Triclinic Sc4SiGe3O14 from first principles

Sc4SiGe3O14 was built from Y2Si2O7 (P21/c) by replacing Y by Sc, then replacing 75% of the Si by Ge in an ordered pattern.

Method
VASP relaxed the cell in r2SCAN, with PBE PAW potentials (O, Si, Sc_sv, Ge_d), a 520 eV cutoff, Gaussian smearing of 0.02 eV. That geometry also served for the hybrid HSE06 (VASP).

Computing times, on virtual CPUs of a shared Intel Xeon server
Method | k-points | One run
r2SCAN (VASP) | 5×2×4 | not given
r2SCAN (GPAW) | 5×2×4 | 14 min on 8 CPUs
mBJ (VASP) | 5×2×4 | not given
M05-2X (VASP) | 3×1×2 | not given
HSE06 (VASP) | 3×1×2 | not given
One run is the wall time to compute the 22-atom cell from scratch, at fixed geometry with those k-points, plus any analysis of its bands, orbitals and charges, which differs between methods.

Properties
Property | Method and value
Band gap (eV) | r2SCAN gives 5.03, HSE06 gives 6.33
Formation energy (eV/atom) | r2SCAN gives −2.953
Volume per atom (Å³) | r2SCAN gives 12.14
Harmonic-mean electron mass (m_e) | r2SCAN gives 2.682

In r2SCAN the gap is indirect; the valence edge is mainly O p; the conduction edge is mainly Sc d. PBEsol in the program VASP disagrees on the harmonic-mean electron mass, giving 0.703 m_e. HLE16 in the program VASP disagrees on the harmonic-mean electron mass, giving 4.315 m_e.

Stability
At 0 K, the machine-learned potential SevenNet-0 finds no imaginary vibration at the zone centre. Its r2SCAN energy of mixing from Sc2Si2O7 and Sc2Ge2O7 in the P21/c structure is +4 meV/atom.

Structure
The crystal is triclinic (P1). Its primitive cell in extended XYZ format, in Å:
22
Lattice="4.8668 0.001 0.0142 0.002 10.3338 -0.0006 -0.5897 -0.0004 5.3106" pbc="T T T"
O -0.117 5.356 2.507
O 4.264 0.032 5.292
O 0.213 7.429 4.217
O 3.993 2.95 1.202
O 3.831 2.15 3.858
O 0.536 8.144 1.539
O 1.08 0.5 3.328
O 3.129 9.885 2.099
O 2.889 5.565 4.725
O 1.418 4.653 0.481
O 1.742 1.95 0.248
O 2.459 8.285 5.049
O 2.735 7.194 2.394
O 1.556 3.174 2.915
Si 0.148 1.208 4.486
Ge 4.11 9.09 0.872
Ge 3.833 6.426 3.524
Ge 0.463 3.913 1.762
Sc 1.876 6.709 0.536
Sc 2.367 3.543 4.805
Sc 2.666 1.564 2.186
Sc 1.584 8.791 3.197